RuCoSi3 (P-4c2)

The starting structure is that of Ru2Ge3 (P-4c2), with the Ru on one of its sites replaced by Co, and Ge replaced by Si.

Method
VASP relaxed the atoms and the lattice in PBE, with PBE PAW potentials (Si, Co, Ru_pv), a 520 eV cutoff, Gaussian smearing of 0.1 eV and 5×5×3 k-points along the computed cell's own vectors. The spins are collinear and spin–orbit coupling is left out, so no moment has an orbital part. An atom's moment is the part within a sphere round it, so the atoms' moments needn't add up to the cell's.

Computing times, on virtual CPUs of a shared Intel Xeon server
Method | k-points | Work | Runs | Total CPU time
PBE (VASP) | 5×5×3 | 1 cell of 20 atoms, relaxed | 6 | 82 min
A total includes any relaxation, mostly from another method's geometry, and further runs for band edges, spin states, other properties or references, whose cells and meshes can differ.

A machine-learned potential finds that the relaxed structure, once disturbed, distorts and gains about 29 meV per atom or more. The PBE formation energy is against the pure elements, each relaxed by the same method, and has no fitted corrections. In a test on known compounds, such values lay typically 0.05 eV per atom from measured enthalpies, and over 0.18 in one case of ten. It doesn't show whether the crystal is stable against other compounds.

Structure
The crystal is tetragonal (P-4c2). Its 20-atom cell in JSON:
{"lattice_angstrom": [[5.522, 0.0, 0.0], [0.0, 5.522, 0.0], [0.0, 0.0, 8.6656]], "species": ["Si", "Si", "Si", "Si", "Si", "Si", "Si", "Si", "Si", "Si", "Si", "Si", "Co", "Co", "Co", "Co", "Ru", "Ru", "Ru", "Ru"], "fractional": [[0.8272, 0.8272, 0.75], [0.8272, 0.1728, 0.25], [0.3592, 0.1974, 0.4132], [0.3592, 0.8026, 0.9132], [0.1974, 0.3592, 0.0868], [0.8026, 0.3592, 0.5868], [0.6408, 0.8026, 0.4132], [0.1728, 0.1728, 0.75], [0.1728, 0.8272, 0.25], [0.8026, 0.6408, 0.0868], [0.1974, 0.6408, 0.5868], [0.6408, 0.1974, 0.9132], [0.0, 0.5, 0.8683], [0.5, 0.0, 0.1317], [0.0, 0.5, 0.3683], [0.5, 0.0, 0.6317], [0.0, 0.0, 0.0], [0.5, 0.5, 0.25], [0.5, 0.5, 0.75], [0.0, 0.0, 0.5]]}

Spin moments in μB, in the same order of atoms:
PBE: 0.00 0.00 0.00 0.00 0.00 0.00 0.00 0.00 0.00 0.00 0.00 0.00 0.00 0.00 0.00 0.00 0.00 0.00 0.00 0.00

Results
Property | Method and value
Net spin moment of the 20-atom cell | PBE gives 0.00 μB
Formation energy | PBE gives −0.393 eV/atom
Volume | PBE gives 13.21 Å³ per atom

In PBE the state given has no atom with a moment of 0.1 μB or more, and no gap or one of under 0.1 eV. Its spins started with sizes of 2.5 μB on Co. The crystal was first relaxed from a start with parallel spins, and two other patterns of signs were then tried at that geometry. Both ended with much the same moments as the first. An order that wasn't tried may lie lower. The relaxation kept the symmetry of the atoms and their starting spins. Any distortions of under 0.02 Å were then averaged out.